Computed properties of MoVSi2 (P2/m)

This crystal was modelled from TiVSi2 (P2/m; itself made from TiSi by substitution) by replacing Ti by Mo.

How was it computed?
VASP relaxed the cell in r2SCAN, with PBE PAW potentials (Si, V_sv, Mo_sv), a 500 eV cutoff, Gaussian smearing of 0.1 eV. A copy was also relaxed with PBEsol (VASP), the machine-learned potential PET-OMAD-S and TM (VASP).

Computing times, on virtual CPUs of a shared Intel Xeon server
Method | k-points | One run
r2SCAN (VASP) | 14×10×7 | 5.1 min on 1 CPU
PBEsol (VASP) | 14×10×7 | 1.8 min on 1 CPU
LAK (VASP) | 14×10×7 | 5.6 min on 1 CPU
TM (VASP) | 14×10×7 | 4 min on 4 CPUs
PET-OMAD-S | n/a | under 1 s on 1 CPU
One run is the wall time to compute the 4-atom cell from scratch, at fixed geometry with those k-points, plus any analysis of its bands, orbitals and charges, which differs between methods.

A machine-learned potential finds that this structure, once disturbed, distorts and gains at least 91 meV per atom. TM is Tao and Mo's meta-GGA, which comes from an expansion of the density matrix. The density of states is a broadened average over interpolated bands, and can be 20% or more from the value at the Fermi level itself.

What does the calculation predict?
Property | r2SCAN | PBEsol | PET-OMAD-S | TM
Formation energy (eV/atom) | −0.158 | −0.256 | −0.255 | −0.326
Volume per atom (Å³) | 13.52 | 13.38 | 13.35 | 13.41
Bulk modulus (GPa) | n/a | 199 | 192 | n/a
Density of states at E_F (states/eV per atom) | 0.65 | 0.72 | n/a | 0.70
Shear modulus (GPa) | n/a | 81 | 70 | n/a
Debye temperature from elasticity (K) | n/a | 503 | 468 | n/a
Highest phonon at Γ (cm⁻¹) | n/a | 419 | 411 | n/a

It has no band gap in r2SCAN, and the states at the Fermi level are mainly V d and Mo d.

What is known of its stability?
At 0 K, PBEsol finds it unstable, with imaginary vibration at the zone centre (down to 122i cm⁻¹).

Where are the atoms?
data_MoVSi2
_symmetry_space_group_name_H-M 'P2/m'
_symmetry_Int_Tables_number 10
_cell_length_a 2.746
_cell_length_b 3.762
_cell_length_c 5.376
_cell_angle_alpha 90
_cell_angle_beta 103.13
_cell_angle_gamma 90
loop_
_atom_site_label
_atom_site_fract_x
_atom_site_fract_y
_atom_site_fract_z
Si1 0.2566 0.5 0.2595
Mo1 0.5 0 0
V1 0 0 0.5